Relaxed structures: IrAlO4

Hydrostatic pressure was applied to IrAlO4. The atoms and the lattice relaxed at each pressure.

IrAlO4 (I41md), relaxed in LDA (Quantum ESPRESSO):
{"group": "I4_1md", "cell": {"a": 6.208, "c": 5.932}, "sites": [["Al", "4a", 0, 0, 0.7492], ["Ir", "4a", 0, 0, 0.2356], ["O", "8b", 0, 0.1939, 0.4948], ["O", "8b", 0, 0.1991, 0.9814]]}

IrAlO4 (I41md), relaxed in MS-B86bl (VASP):
{"group": "I4_1md", "cell": {"a": 6.303, "c": 6.004}, "sites": [["Al", "4a", 0, 0, 0.7503], ["Ir", "4a", 0, 0, 0.2351], ["O", "8b", 0, 0.1945, 0.4948], ["O", "8b", 0, 0.1988, 0.9811]]}

IrAlO4 (I41md), relaxed in vdW-DF-cx (SIESTA):
{"group": "I4_1md", "cell": {"a": 6.269, "c": 6.015}, "sites": [["Al", "4a", 0, 0, 0.7502], ["Ir", "4a", 0, 0, 0.2351], ["O", "8b", 0, 0.194, 0.4941], ["O", "8b", 0, 0.1991, 0.9819]]}

IrAlO4 (I41md), at 2.5 GPa, relaxed in r2SCAN (VASP):
{"group": "I4_1md", "cell": {"a": 6.249, "c": 5.964}, "sites": [["Al", "4a", 0, 0, 0.7496], ["Ir", "4a", 0, 0, 0.2354], ["O", "8b", 0, 0.1939, 0.4966], ["O", "8b", 0, 0.1998, 0.9796]]}

IrAlO4 (I41md), at 2.5 GPa, relaxed in PBEsol (GPAW):
{"group": "I4_1md", "cell": {"a": 6.234, "c": 5.962}, "sites": [["Al", "4a", 0, 0, 0.7493], ["Ir", "4a", 0, 0, 0.2354], ["O", "8b", 0, 0.1946, 0.4937], ["O", "8b", 0, 0.1988, 0.9826]]}

IrAlO4 (I41md), at 5 GPa, relaxed in r2SCAN (VASP):
{"group": "I4_1md", "cell": {"a": 6.228, "c": 5.95}, "sites": [["Al", "4a", 0, 0, 0.7495], ["Ir", "4a", 0, 0, 0.2354], ["O", "8b", 0, 0.1938, 0.4968], ["O", "8b", 0, 0.2001, 0.9794]]}

IrAlO4 (I41md), at 5 GPa, relaxed in PBEsol (GPAW):
{"group": "I4_1md", "cell": {"a": 6.212, "c": 5.947}, "sites": [["Al", "4a", 0, 0, 0.7492], ["Ir", "4a", 0, 0, 0.2354], ["O", "8b", 0, 0.1945, 0.494], ["O", "8b", 0, 0.1991, 0.9823]]}

IrAlO4 (I41md), at 7.5 GPa, relaxed in r2SCAN (VASP):
{"group": "I4_1md", "cell": {"a": 6.208, "c": 5.936}, "sites": [["Al", "4a", 0, 0, 0.7495], ["Ir", "4a", 0, 0, 0.2354], ["O", "8b", 0, 0.1936, 0.4971], ["O", "8b", 0, 0.2003, 0.9791]]}

IrAlO4 (I41md), at 7.5 GPa, relaxed in PBEsol (GPAW):
{"group": "I4_1md", "cell": {"a": 6.192, "c": 5.933}, "sites": [["Al", "4a", 0, 0, 0.7492], ["Ir", "4a", 0, 0, 0.2355], ["O", "8b", 0, 0.1943, 0.4942], ["O", "8b", 0, 0.1993, 0.9821]]}

IrAlO4 (I41md), at 10 GPa, relaxed in r2SCAN (VASP):
{"group": "I4_1md", "cell": {"a": 6.188, "c": 5.923}, "sites": [["Al", "4a", 0, 0, 0.7494], ["Ir", "4a", 0, 0, 0.2354], ["O", "8b", 0, 0.1935, 0.4973], ["O", "8b", 0, 0.2005, 0.9789]]}

IrAlO4 (I41md), at 10 GPa, relaxed in PBEsol (GPAW):
{"group": "I4_1md", "cell": {"a": 6.172, "c": 5.919}, "sites": [["Al", "4a", 0, 0, 0.7491], ["Ir", "4a", 0, 0, 0.2355], ["O", "8b", 0, 0.1942, 0.4945], ["O", "8b", 0, 0.1995, 0.9819]]}

IrAlO4 (I41md), at 10 GPa, relaxed in LDA (Quantum ESPRESSO):
{"group": "I4_1md", "cell": {"a": 6.13, "c": 5.878}, "sites": [["Al", "4a", 0, 0, 0.749], ["Ir", "4a", 0, 0, 0.2357], ["O", "8b", 0, 0.1934, 0.4959], ["O", "8b", 0, 0.2, 0.9804]]}

IrAlO4 (I41md), at 10 GPa, relaxed in MS-B86bl (VASP):
{"group": "I4_1md", "cell": {"a": 6.215, "c": 5.944}, "sites": [["Al", "4a", 0, 0, 0.75], ["Ir", "4a", 0, 0, 0.2352], ["O", "8b", 0, 0.1939, 0.4959], ["O", "8b", 0, 0.1999, 0.9801]]}

IrAlO4 (I41md), at 10 GPa, relaxed in vdW-DF-cx (SIESTA):
{"group": "I4_1md", "cell": {"a": 6.185, "c": 5.955}, "sites": [["Al", "4a", 0, 0, 0.7499], ["Ir", "4a", 0, 0, 0.2352], ["O", "8b", 0, 0.1934, 0.4953], ["O", "8b", 0, 0.2, 0.9808]]}
